Computed properties of ScAgHfS4 (Imma)

This crystal was built from ScAgTiS4 (Imma) by replacing Ti by Hf.

Our DFT code relaxed the cell in r2SCAN, with our DFT code's soft PAW datasets, plane waves to 500 eV, Gaussian smearing of 0.02 eV. That geometry also served for the hybrid HSE06 (our DFT code).

Computing times, on virtual CPUs of a shared AMD EPYC server
Method | k-points | One run
r2SCAN (our DFT code) | 5×5×5 | 95 s on 1 CPU
r2SCAN+rVV10 (our DFT code) | 5×5×5 | 33 s on 2 CPUs
TASK (GPAW) | 5×5×5 | not given
HSEsol (our DFT code) | 3×3×3 | 53 s on 2 CPUs
HSE06 (our DFT code) | 3×3×3 | 53 s on 2 CPUs
One run is the wall time to compute the 14-atom cell from scratch, at fixed geometry with those k-points, plus any analysis of its bands, orbitals and charges, which differs between methods.

The formation energy's elemental references include the S8 molecule. For the thermal conductivity, force constants were fitted to randomly displaced supercells, with k-meshes of their own, for the phonons' Boltzmann equation with three-phonon, four-phonon and isotope scattering. The crystal is perfect, ordered and at its 0 K volume, and conduction and scattering by electrons are left out. With r2SCAN or PBEsol, half of about 90 measured crystals came within a fifth and nine in ten within a factor of 2, not counting the softest and most anharmonic, for which no value is given. Heat that tunnels between modes is added, by Wigner's formula. A learned potential lacks long-range dipole forces, and is typically 10 to 25% from DFT.

The crystal is orthorhombic (Imma). Its primitive cell in extended XYZ format, in Å:
14
Lattice="-3.7656 3.7946 5.3601 3.7656 -3.7946 5.3601 3.7656 3.7946 -5.3601" pbc="T T T"
S 0 3.954 2.607
S 3.766 -0.159 2.753
S 3.766 3.635 -2.753
S 0 0.159 8.113
S 1.742 5.692 0.149
S 2.024 -1.897 5.211
S 2.024 1.897 5.509
S 1.742 1.897 -0.149
Sc 0 3.795 0
Sc 0 0 0
Hf 1.883 -1.897 2.68
Hf 1.883 1.897 -2.68
Ag 3.766 1.897 1.303
Ag 0 1.897 4.057

At 0 K, r2SCAN finds no imaginary vibration at the zone centre.

Band gap (eV): r2SCAN gives 0.97, HSE06 gives 1.56
Formation energy (eV/atom): r2SCAN gives −1.650
Volume per atom (Å³): r2SCAN gives 21.88
Mean lattice thermal conductivity at 300 K (W/(m K)): r2SCAN gives 2.67

In r2SCAN the gap is direct; the valence edge is mainly S p and Ag d. PBEsol in our DFT code disagrees on the band gap, giving 0.43 eV. Local-orbital PBEsol in the program SIESTA disagrees on the band gap, giving 0.45 eV.